Relaxed structures: Ir4Cu

In Ir4Cu, a fraction x of the Ir atoms was replaced by Rh. Every composition used one cell of 5 atoms with 4 of these sites, and the atoms and the lattice relaxed.

Ir4Cu (I4/m), relaxed in SOGGA (VASP):
{"group": "I4/m", "cell": {"a": 5.971, "c": 3.785}, "sites": [["Cu", "2a", 0, 0, 0], ["Ir", "8h", 0.1034, 0.6982, 0.5]]}

Ir4Cu (I4/m), relaxed in r2SCAN+D3(BJ) (our DFT code):
{"group": "I4/m", "cell": {"a": 5.985, "c": 3.796}, "sites": [["Cu", "2a", 0, 0, 0], ["Ir", "8h", 0.1034, 0.6985, 0.5]]}

Ir4Cu (I4/m), relaxed in LDA (SIESTA):
{"group": "I4/m", "cell": {"a": 5.953, "c": 3.776}, "sites": [["Cu", "2a", 0, 0, 0], ["Ir", "8h", 0.1036, 0.6983, 0.5]]}

Rh4Cu (I4/m), relaxed in SOGGA (VASP):
{"group": "I4/m", "cell": {"a": 5.91, "c": 3.728}, "sites": [["Cu", "2a", 0, 0, 0], ["Rh", "8h", 0.1019, 0.6992, 0.5]]}

Rh4Cu (I4/m), relaxed in r2SCAN+D3(BJ) (our DFT code):
{"group": "I4/m", "cell": {"a": 5.931, "c": 3.743}, "sites": [["Cu", "2a", 0, 0, 0], ["Rh", "8h", 0.102, 0.6997, 0.5]]}

Rh4Cu (I4/m), relaxed in LDA (SIESTA):
{"group": "I4/m", "cell": {"a": 5.896, "c": 3.718}, "sites": [["Cu", "2a", 0, 0, 0], ["Rh", "8h", 0.1021, 0.6995, 0.5]]}
